K2SiF2Cl4 (C2/m)

This crystal was built from Rb2GeF2Cl4 (C2/m) by replacing Ge by Si, then replacing Rb by K.

Our DFT code relaxed the cell in r2SCAN, with our DFT code's soft PAW datasets, plane waves to 500 eV, Gaussian smearing of 0.02 eV. That geometry also served for the hybrid HSE06 (our DFT code). A copy was also relaxed with PBEsol (our DFT code) and the machine-learned potential SevenNet-0.

Computing times, on virtual CPUs of a shared AMD EPYC server
Method | k-points | One run
r2SCAN (our DFT code) | 5×5×5 | 53 s on 1 CPU
PBEsol (our DFT code) | 5×5×5 | 28 s on 1 CPU
r2SCAN+D3(BJ) (GPAW) | 5×5×5 | not given
HSE06 (our DFT code) | 3×3×3 | 39 s on 1 CPU
HSE06+BSE (VASP) | 5×5×5 | not given
SevenNet-0 | n/a | under 1 s on 1 CPU
One run is the wall time to compute the 9-atom cell from scratch, at fixed geometry with those k-points, plus any analysis of its bands, orbitals and charges, which differs between methods. The time of a method with +BSE in its name includes its semilocal bands and screening, but not the run whose gap it borrows.

The crystal is monoclinic, C2/m (No. 12), with a = 10.962 Å, b = 6.871 Å, c = 6.811 Å, β = 127.2°. Its sites are F 4i (0.1868, 0, 0.146); Cl 8j (0.0242, 0.232, 0.255); Si 2a (0, 0, 0); K 4i (0.7498, 0, 0.214). Si has 4 Cl at 2.25 and 2 F at 1.65 Å.

At 0 K, r2SCAN finds a vibration that is very soft or unstable.

Property | r2SCAN | HSE06 | PBEsol | SevenNet-0
Band gap (eV) | 5.10 | 5.93 | 4.39 | n/a
Formation energy (eV/atom) | −2.301 | n/a | −2.128 | −2.092
Volume per atom (Å³) | 22.70 | n/a | 22.54 | 25.17
Mean static permittivity | 5.9 | n/a | 6.6 | n/a
Harmonic-mean electron mass (m_e) | 0.635 | n/a | 0.621 | n/a
Long-wavelength refractive index | 1.54 | n/a | 1.58 | n/a

In r2SCAN the gap is direct; the valence edge is mainly Cl p. Excitons were added by the Bethe-Salpeter equation (HSE06+BSE, in VASP), on PBEsol bands moved rigidly to the gap of HSE06. In tests, such excitons' binding energies lay up to 35% above those of published calculations. The ions are held still. In a polar crystal their screening weakens the real binding, at times severalfold if it is well under 1 eV. The equation's k-mesh and limited bands can put its refractive index 5% off, or 10% near the absorption edge. HSE06's gap is often 1 to 3 eV too narrow in a wide-gap crystal, and about 1 eV in a thin film, which puts the excitons too low by as much, and an index up to 15% too high. In HSE06+BSE, the lowest direct exciton's binding energy is 1.63 eV, the lowest bright exciton's energy is 5.05 eV and the mean refractive index at 589 nm is 1.71. The binding energy counts from the smallest direct gap, and that exciton is dark or weak.